Relaxed structures: SbGaSe2Te

In a sheet of SbGaSe2Te, one Se atom in 8 (2-fold site) was replaced by As, Br or I. All runs used one cell of 20 atoms, in which the atoms and the in-plane lattice relaxed.

A sheet of SbGaSe2Te, relaxed in PBEsol (GPAW):
20
Lattice="3.9092 6.9566 0 -7.8184 0 0 0 0 20.3488" pbc="T T F"
Te -3.909 0.354 6.501
Te 0 0.354 6.501
Te -1.955 3.786 6.628
Te 1.955 3.786 6.628
Ga -3.909 5.105 8.018
Ga 0 5.105 8.018
Sb -5.864 1.46 8.339
Sb -1.955 1.46 8.339
Se -1.955 5.766 9.657
Se 1.955 5.766 9.657
Se -3.909 2.317 10.494
Se 0 2.317 10.494
Sb -1.955 4.106 11.847
Sb 1.955 4.106 11.847
Ga -3.909 1.014 12.601
Ga 0 1.014 12.601
Se -3.909 5.584 13.155
Se 0 5.584 13.155
Se -5.864 1.885 13.815
Se -1.955 1.885 13.815

A sheet of SbGaSe2Te, relaxed in r2SCAN (VASP):
20
Lattice="3.9396 7.0654 0 -7.8792 0 0 0 0 20.3488" pbc="T T F"
Te -3.94 0.329 6.501
Te 0 0.329 6.501
Te -1.97 3.807 6.592
Te 1.97 3.807 6.592
Ga -3.94 5.153 7.97
Ga 0 5.153 7.97
Sb -5.909 1.473 8.332
Sb -1.97 1.473 8.332
Se -1.97 5.798 9.612
Se 1.97 5.798 9.612
Se -3.94 2.344 10.547
Se 0 2.344 10.547
Sb -1.97 4.224 11.859
Sb 1.97 4.224 11.859
Ga -3.94 1.083 12.667
Ga 0 1.083 12.667
Se -3.94 5.736 13.117
Se 0 5.736 13.117
Se -5.909 1.92 13.857
Se -1.97 1.92 13.857

As substituting for Se (2-fold site) in a sheet of SbGaSe2Te, 1 in 8, relaxed in PBEsol (GPAW) (doubtful: the cells may differ in a second way, such as a distortion that only some of them made, so their differences needn't come from the stated change):
20
Lattice="3.8368 6.7029 0 -7.6736 0 0 0 0 20.3488" pbc="T T F"
Te 1.918 4.019 5.651
Te -3.767 0.4 6.375
Te -0.07 0.4 6.375
Te -1.918 3.516 6.827
Sb -5.755 2.073 7.582
Ga -3.597 5.121 8.088
Ga -0.24 5.121 8.088
Sb -1.918 1.164 8.643
Se 1.918 5.036 9.369
Se -1.918 5.923 9.772
Se -3.883 2.032 10.551
Se 0.046 2.032 10.551
Sb -1.918 3.756 11.767
Sb 1.918 3.814 12.237
Ga -3.901 0.912 12.785
Ga 0.064 0.912 12.785
Se -3.768 5.226 13.359
Se -0.069 5.226 13.359
Se -1.918 1.901 13.865
As -5.755 1.881 14.081

As substituting for Se (2-fold site) in a sheet of SbGaSe2Te, 1 in 8, relaxed in r2SCAN (VASP) (doubtful: the cells may differ in a second way, such as a distortion that only some of them made, so their differences needn't come from the stated change):
20
Lattice="3.8763 6.8014 0 -7.7526 0 0 0 0 20.3488" pbc="T T F"
Te 1.938 3.938 5.309
Te -3.79 0.358 6.338
Te -0.086 0.358 6.338
Te -1.938 3.616 6.822
Sb -5.814 2.136 7.328
Ga -3.598 5.24 8.109
Ga -0.278 5.24 8.109
Sb -1.938 1.206 8.607
Se 1.938 5.101 9.271
Se -1.938 5.946 9.791
Se -3.875 2.043 10.638
Se -0.001 2.043 10.638
Sb -1.938 3.735 11.846
Sb 1.938 3.963 12.331
Ga -3.942 0.938 12.868
Ga 0.066 0.938 12.868
Se -3.812 5.352 13.427
Se -0.064 5.352 13.427
Se -1.938 1.906 13.94
As -5.814 1.941 14.105

Br substituting for Se (2-fold site) in a sheet of SbGaSe2Te, 1 in 8, relaxed in PBEsol (GPAW):
20
Lattice="3.9563 6.9603 0 -7.9125 0 0 0 0 20.3488" pbc="T T F"
Te -3.981 0.329 6.65
Te 0.025 0.329 6.65
Te -1.978 3.94 6.813
Te 1.978 4.059 7.031
Sb -1.978 1.565 8.334
Sb -5.934 1.574 8.405
Ga -3.832 5.167 8.39
Ga -0.125 5.167 8.39
Se -1.978 6.125 10.077
Se 1.978 6.218 10.194
Se -3.96 2.646 10.256
Se 0.003 2.646 10.256
Ga -3.72 0.565 11.828
Ga -0.236 0.565 11.828
Sb -1.978 3.996 11.939
Sb 1.978 4.133 11.935
Br -5.934 1.392 13.256
Se -3.938 5.431 13.262
Se -0.018 5.431 13.262
Se -1.978 1.513 13.354

Br substituting for Se (2-fold site) in a sheet of SbGaSe2Te, 1 in 8, relaxed in r2SCAN (VASP):
20
Lattice="4.0488 7.0962 0 -8.0976 0 0 0 0 20.3488" pbc="T T F"
Te -4.089 0.43 6.594
Te 0.04 0.43 6.594
Te -2.024 3.916 6.591
Te 2.024 4.102 7.098
Ga -3.811 5.293 8.111
Ga -0.238 5.293 8.111
Sb -2.024 1.596 8.31
Sb -6.073 1.581 8.476
Se -2.024 6.007 9.86
Se 2.024 6.442 10.337
Se -4.056 2.541 10.391
Se 0.007 2.541 10.391
Sb -2.024 4.062 11.911
Ga -3.7 0.635 12.007
Ga -0.349 0.635 12.007
Sb 2.024 4.317 11.986
Se -4.005 5.579 13.241
Se -0.044 5.579 13.241
Br -6.073 1.416 13.331
Se -2.024 1.62 13.521

I substituting for Se (2-fold site) in a sheet of SbGaSe2Te, 1 in 8, relaxed in PBEsol (GPAW):
20
Lattice="3.9783 6.9683 0 -7.9566 0 0 0 0 20.3488" pbc="T T F"
Te -4.004 0.349 6.646
Te 0.025 0.349 6.646
Te -1.989 3.962 6.789
Te 1.989 4.075 7.036
Sb -1.989 1.58 8.327
Sb -5.967 1.581 8.404
Ga -3.841 5.185 8.364
Ga -0.137 5.185 8.364
Se -1.989 6.126 10.067
Se 1.989 6.246 10.165
Se -3.981 2.632 10.254
Se 0.002 2.632 10.254
Ga -3.702 0.538 11.808
Ga -0.276 0.538 11.808
Sb -1.989 3.982 11.921
Sb 1.989 4.118 11.912
Se -3.967 5.408 13.239
Se -0.011 5.408 13.239
Se -1.989 1.5 13.343
I -5.967 1.465 13.524
